Relaxed structures: Ta3N5

A uniaxial stress strained Ta3N5 along [001]. Positive strain is tensile. The atoms and the rest of the lattice relaxed, so that the only stress is the imposed one.

Ta3N5 (Cmcm), -3% uniaxial strain along [001], relaxed in r2SCAN (VASP):
{"group": "Cmcm", "cell": {"a": 3.918, "b": 10.331, "c": 10.0}, "sites": [["N", "4c", 0, 0.2396, 0.25], ["N", "8f", 0, 0.0469, 0.6203], ["N", "8f", 0, 0.3101, 0.5723], ["Ta", "4c", 0, 0.1988, 0.75], ["Ta", "8f", 0, 0.1329, 0.0613]]}

Ta3N5 (Cmcm), -3% uniaxial strain along [001], relaxed in PBEsol (VASP):
{"group": "Cmcm", "cell": {"a": 3.92, "b": 10.281, "c": 9.936}, "sites": [["N", "4c", 0, 0.2391, 0.25], ["N", "8f", 0, 0.0468, 0.6216], ["N", "8f", 0, 0.311, 0.5713], ["Ta", "4c", 0, 0.2007, 0.75], ["Ta", "8f", 0, 0.1333, 0.0606]]}

Ta3N5 (Cmcm), -1.5% uniaxial strain along [001], relaxed in r2SCAN (VASP):
{"group": "Cmcm", "cell": {"a": 3.9, "b": 10.301, "c": 10.155}, "sites": [["N", "4c", 0, 0.2382, 0.25], ["N", "8f", 0, 0.047, 0.6196], ["N", "8f", 0, 0.3091, 0.5732], ["Ta", "4c", 0, 0.1978, 0.75], ["Ta", "8f", 0, 0.1331, 0.0606]]}

Ta3N5 (Cmcm), -1.5% uniaxial strain along [001], relaxed in PBEsol (VASP):
{"group": "Cmcm", "cell": {"a": 3.903, "b": 10.25, "c": 10.09}, "sites": [["N", "4c", 0, 0.2373, 0.25], ["N", "8f", 0, 0.0469, 0.6208], ["N", "8f", 0, 0.31, 0.5723], ["Ta", "4c", 0, 0.1999, 0.75], ["Ta", "8f", 0, 0.1335, 0.0599]]}

Ta3N5 (Cmcm), +1.5% uniaxial strain along [001], relaxed in r2SCAN (VASP):
{"group": "Cmcm", "cell": {"a": 3.86, "b": 10.256, "c": 10.464}, "sites": [["N", "4c", 0, 0.2361, 0.25], ["N", "8f", 0, 0.0471, 0.618], ["N", "8f", 0, 0.307, 0.5749], ["Ta", "4c", 0, 0.1956, 0.75], ["Ta", "8f", 0, 0.1335, 0.0593]]}

Ta3N5 (Cmcm), +1.5% uniaxial strain along [001], relaxed in PBEsol (VASP):
{"group": "Cmcm", "cell": {"a": 3.863, "b": 10.202, "c": 10.397}, "sites": [["N", "4c", 0, 0.2346, 0.25], ["N", "8f", 0, 0.0472, 0.6192], ["N", "8f", 0, 0.3077, 0.5742], ["Ta", "4c", 0, 0.1979, 0.75], ["Ta", "8f", 0, 0.1339, 0.0587]]}

Ta3N5 (Cmcm), +3% uniaxial strain along [001], relaxed in r2SCAN (VASP):
{"group": "Cmcm", "cell": {"a": 3.838, "b": 10.24, "c": 10.619}, "sites": [["N", "4c", 0, 0.2355, 0.25], ["N", "8f", 0, 0.0471, 0.6172], ["N", "8f", 0, 0.3058, 0.5757], ["Ta", "4c", 0, 0.1944, 0.75], ["Ta", "8f", 0, 0.1336, 0.0586]]}

Ta3N5 (Cmcm), +3% uniaxial strain along [001], relaxed in PBEsol (VASP):
{"group": "Cmcm", "cell": {"a": 3.841, "b": 10.186, "c": 10.551}, "sites": [["N", "4c", 0, 0.2337, 0.25], ["N", "8f", 0, 0.0472, 0.6184], ["N", "8f", 0, 0.3065, 0.5751], ["Ta", "4c", 0, 0.1968, 0.75], ["Ta", "8f", 0, 0.1339, 0.058]]}

Ta3N5 (Cmcm), +3% uniaxial strain along [001], other dimensions held, relaxed in r2SCAN (VASP):
{"group": "Cmcm", "cell": {"a": 3.88, "b": 10.277, "c": 10.619}, "sites": [["N", "4c", 0, 0.2367, 0.25], ["N", "8f", 0, 0.0471, 0.617], ["N", "8f", 0, 0.3065, 0.5757], ["Ta", "4c", 0, 0.1953, 0.75], ["Ta", "8f", 0, 0.1337, 0.0587]]}

Ta3N5 (Cmcm), +3% uniaxial strain along [001], other dimensions held, relaxed in PBEsol (VASP):
{"group": "Cmcm", "cell": {"a": 3.884, "b": 10.223, "c": 10.551}, "sites": [["N", "4c", 0, 0.2351, 0.25], ["N", "8f", 0, 0.0472, 0.6181], ["N", "8f", 0, 0.3072, 0.5751], ["Ta", "4c", 0, 0.1975, 0.75], ["Ta", "8f", 0, 0.1341, 0.0581]]}
